Relaxed structures: Ge3Si3N8

One point defect at a time was put into Ge3Si3N8: N vacancy (site 6 of 8); Ge vacancy (site 3 of 3). The perfect cell has 28 atoms. Its lattice was held, and the atoms relaxed.

A neutral N vacancy (site 6 of 8) in Ge3Si3N8 (Pm), 28-atom cell, spin-polarized, relaxed in PBE (Quantum ESPRESSO):
27
Lattice="0 -6.032 0 7.8787 0 -0.0258 3.9171 3.016 6.8437" pbc="T T T"
N 5.393 0 0.248
N 5.397 -3.016 0.26
Si 5.342 -4.527 1.192
Si 5.342 -1.505 1.192
Ge 2.188 -4.628 1.686
Ge 2.188 -1.404 1.686
N 1.33 -3.016 2.075
N 6.804 -4.531 2.227
N 6.804 -1.501 2.227
N 3.995 -4.517 2.287
N 3.995 -1.515 2.287
Si 7.635 -3.016 2.742
Si 7.507 0 2.802
Si 4.198 -1.51 4.004
Si 4.198 1.51 4.004
N 4.964 -3.016 4.481
N 7.867 -3.016 4.464
N 4.979 0 4.478
N 7.896 0 4.473
N 10.496 -1.505 4.73
N 10.496 1.505 4.73
Ge 9.559 -3.016 5.219
Ge 9.585 0 5.25
Ge 6.431 -3.016 5.621
Ge 6.414 0 5.667
N 6.406 -1.523 6.662
N 6.406 1.523 6.662

A neutral Ge vacancy (site 3 of 3) in Ge3Si3N8 (Pm), 28-atom cell, spin-polarized, relaxed in PBE (Quantum ESPRESSO):
27
Lattice="0 -6.032 0 7.8787 0 -0.0258 3.9171 3.016 6.8437" pbc="T T T"
N 5.369 0 0.314
N 5.282 -3.016 0.407
Si 5.369 -4.52 1.23
Si 5.369 -1.512 1.23
Ge 2.277 -4.522 1.61
Ge 2.277 -1.51 1.61
N 1.319 0 1.976
N 1.336 -3.016 2.062
N 6.827 -4.522 2.229
N 6.827 -1.51 2.229
N 3.984 -4.56 2.314
N 3.984 -1.472 2.314
Si 7.62 -3.016 2.722
Si 7.636 0 2.676
Si 4.14 -1.498 4.042
Si 4.14 1.498 4.042
N 7.861 0 4.394
N 4.95 -3.016 4.49
N 7.848 -3.016 4.461
N 4.919 0 4.543
N 10.485 -1.582 4.767
N 10.485 1.582 4.767
Ge 9.512 -3.016 5.307
Ge 6.413 -3.016 5.623
Ge 6.475 0 5.597
N 6.443 -1.502 6.626
N 6.443 1.502 6.626
